Relaxed structures: MnPd5

A uniaxial stress strained MnPd5 along [100]. Positive strain is tensile. Indices refer to the conventional cell of the ordered crystal (Amm2). On the hexagonal axes of the simpler crystal in which Mn and Pd aren't told apart, [100] is of the type <0001>. The atoms and the rest of the lattice relaxed, so that the only stress is the imposed one.

MnPd5 (Amm2), spin-polarized, relaxed in r2SCAN:
{"group": "Amm2", "cell": {"a": 4.512, "b": 8.288, "c": 4.794}, "sites": [["Mn", "2a", 0, 0, 0], ["Pd", "2b", 0.5, 0, 0.3315], ["Pd", "4d", 0, 0.1669, 0.5005], ["Pd", "4e", 0.5, 0.1659, 0.8338]]}

MnPd5 (Amm2), -1.5% uniaxial strain along [100], spin-polarized, relaxed in PBEsol:
{"group": "Amm2", "cell": {"a": 4.403, "b": 8.224, "c": 4.763}, "sites": [["Mn", "2a", 0, 0, 0.0001], ["Pd", "2b", 0.5, 0, 0.3298], ["Pd", "4d", 0, 0.1669, 0.5006], ["Pd", "4e", 0.5, 0.1652, 0.8344]]}

MnPd5 (Amm2), -1.5% uniaxial strain along [100], spin-polarized, relaxed in r2SCAN:
{"group": "Amm2", "cell": {"a": 4.445, "b": 8.336, "c": 4.818}, "sites": [["Mn", "2a", 0, 0, 0.9998], ["Pd", "2b", 0.5, 0, 0.3314], ["Pd", "4d", 0, 0.1668, 0.5001], ["Pd", "4e", 0.5, 0.1657, 0.8343]]}

MnPd5 (Amm2), -0.75% uniaxial strain along [100], spin-polarized, relaxed in PBEsol:
{"group": "Amm2", "cell": {"a": 4.437, "b": 8.201, "c": 4.751}, "sites": [["Mn", "2a", 0, 0, 0.0002], ["Pd", "2b", 0.5, 0, 0.3301], ["Pd", "4d", 0, 0.167, 0.5007], ["Pd", "4e", 0.5, 0.1654, 0.8341]]}

MnPd5 (Amm2), -0.75% uniaxial strain along [100], spin-polarized, relaxed in r2SCAN:
{"group": "Amm2", "cell": {"a": 4.479, "b": 8.311, "c": 4.805}, "sites": [["Mn", "2a", 0, 0, 0.9999], ["Pd", "2b", 0.5, 0, 0.3316], ["Pd", "4d", 0, 0.1668, 0.5002], ["Pd", "4e", 0.5, 0.1659, 0.834]]}

MnPd5 (Amm2), +0.75% uniaxial strain along [100], spin-polarized, relaxed in PBEsol:
{"group": "Amm2", "cell": {"a": 4.504, "b": 8.16, "c": 4.728}, "sites": [["Mn", "2a", 0, 0, 0.0004], ["Pd", "2b", 0.5, 0, 0.3306], ["Pd", "4d", 0, 0.167, 0.5009], ["Pd", "4e", 0.5, 0.1658, 0.8336]]}

MnPd5 (Amm2), +0.75% uniaxial strain along [100], spin-polarized, relaxed in r2SCAN:
{"group": "Amm2", "cell": {"a": 4.547, "b": 8.266, "c": 4.782}, "sites": [["Mn", "2a", 0, 0, 0], ["Pd", "2b", 0.5, 0, 0.332], ["Pd", "4d", 0, 0.1669, 0.5004], ["Pd", "4e", 0.5, 0.1662, 0.8336]]}

MnPd5 (Amm2), +1.5% uniaxial strain along [100], spin-polarized, relaxed in PBEsol:
{"group": "Amm2", "cell": {"a": 4.537, "b": 8.142, "c": 4.718}, "sites": [["Mn", "2a", 0, 0, 0.0004], ["Pd", "2b", 0.5, 0, 0.3309], ["Pd", "4d", 0, 0.167, 0.501], ["Pd", "4e", 0.5, 0.166, 0.8334]]}

MnPd5 (Amm2), +1.5% uniaxial strain along [100], spin-polarized, relaxed in r2SCAN:
{"group": "Amm2", "cell": {"a": 4.581, "b": 8.245, "c": 4.771}, "sites": [["Mn", "2a", 0, 0, 0.0001], ["Pd", "2b", 0.5, 0, 0.3322], ["Pd", "4d", 0, 0.1669, 0.5005], ["Pd", "4e", 0.5, 0.1663, 0.8334]]}

MnPd5 (Amm2), +1.5% uniaxial strain along [100], other dimensions held, spin-polarized, relaxed in PBEsol:
{"group": "Amm2", "cell": {"a": 4.537, "b": 8.179, "c": 4.739}, "sites": [["Mn", "2a", 0, 0, 0.0004], ["Pd", "2b", 0.5, 0, 0.3309], ["Pd", "4d", 0, 0.167, 0.5009], ["Pd", "4e", 0.5, 0.166, 0.8334]]}

MnPd5 (Amm2), +1.5% uniaxial strain along [100], other dimensions held, spin-polarized, relaxed in r2SCAN:
{"group": "Amm2", "cell": {"a": 4.581, "b": 8.288, "c": 4.794}, "sites": [["Mn", "2a", 0, 0, 0], ["Pd", "2b", 0.5, 0, 0.3323], ["Pd", "4d", 0, 0.1668, 0.5004], ["Pd", "4e", 0.5, 0.1663, 0.8335]]}
